Trigonal Mg2Au4CuSn from first principles

The starting structure is a calculated one from the Alexandria database (agm004796760).

The geometry is from r2SCAN (our DFT code, 500 eV cutoff) under symmetry constraints. Values from PBEsol (our DFT code) and the machine-learned potential PET-OMat-S follow a separate relaxation.

Computing times, on virtual CPUs of a shared AMD EPYC server
Method | k-points | One run
r2SCAN (our DFT code) | 9×9×9 | 98 s on 1 CPU
r2SCAN (VASP) | 9×9×9 | not given
PBEsol (our DFT code) | 9×9×9 | 62 s on 1 CPU
r2SCAN+SOC (our DFT code) | 9×9×9 | 1.8 min on 2 CPUs
HSE06 (our DFT code) | 9×9×9 | 50 s on 16 CPUs
PET-OMat-S | n/a | under 1 s on 1 CPU
One run is the wall time to compute the 8-atom cell from scratch, at fixed geometry with those k-points, plus any analysis of its bands, orbitals and charges, which differs between methods.

The density of states is a broadened average over interpolated bands, and can be 20% or more from the value at the Fermi level itself.

The crystal is trigonal (R-3m). Its primitive cell in fractional coordinates:
a, b, c = 4.579, 4.579, 8.175 Å; α, β, γ = 73.74°, 90°, 120°
Mg 0.2532 0.5064 0.2405
Mg 0.7468 0.4936 0.7595
Cu 0 0 0
Sn 0.5 0 0.5
Au 0.1154 0.2307 0.6539
Au 0.8846 0.7693 0.3461
Au 0.369 0.7379 0.8931
Au 0.631 0.2621 0.1069

Property | r2SCAN | PBEsol | PET-OMat-S
Formation energy (eV/atom) | −0.315 | −0.338 | −0.346
Volume per atom (Å³) | 17.56 | 17.22 | 18.08
Bulk modulus (GPa) | n/a | 106 | n/a
Density of states at E_F (states/eV per atom) | 0.27 | 0.28 | n/a
Highest phonon at Γ (cm⁻¹) | n/a | 241 | 229

It has no band gap in r2SCAN. It has none in HSE06 either.

At 0 K, PET-OMat-S finds almost no stiffness against one strain.